Crystal record: Cu2CdPbTe4 (I-42m)

This crystal was modelled from Cu2CdSnTe4 (I-42m) by replacing Sn by Pb.

VASP relaxed the cell in PBE, with PBE PAW potentials (Cu, Cd, Te, Pb_d), a 500 eV cutoff, Gaussian smearing of 0.1 eV. A copy was also relaxed with the machine-learned potential PET-OMat-S.

Computing times, on virtual CPUs of a shared server
Method | k-points | One run
PBE (VASP) | 9×9×9 | 4.2 min on 8 CPUs
PET-OMat-S | n/a | under 1 s on 1 CPU
One run is the wall time to compute the 8-atom cell from scratch, at fixed geometry with those k-points, plus any analysis of its bands, orbitals and charges, which differs between methods.

The density of states is a broadened average over interpolated bands, and can be 20% or more from the value at the Fermi level itself.

{"space_group": "I-42m (No. 121)", "abc_angstrom": [6.366, 6.366, 12.678], "angles": [90, 90, 90], "sites": [["Cu", "4d", 0, 0.5, 0.25], ["Cd", "2a", 0, 0, 0], ["Pb", "2b", 0, 0, 0.5], ["Te", "8i", 0.2429, 0.2429, 0.1462]]}

Property | PBE | PET-OMat-S
Formation energy (eV/atom) | −0.179 | −0.181
Volume per atom (Å³) | 32.11 | 31.88
Bulk modulus (GPa) | n/a | 42
Density of states at E_F (states/eV per atom) | 0.31 | n/a

It has no band gap in PBE, and the states at the Fermi level are mainly Te p and Cu d.

At 0 K, PET-OMat-S finds no imaginary vibration in a supercell of 64 atoms.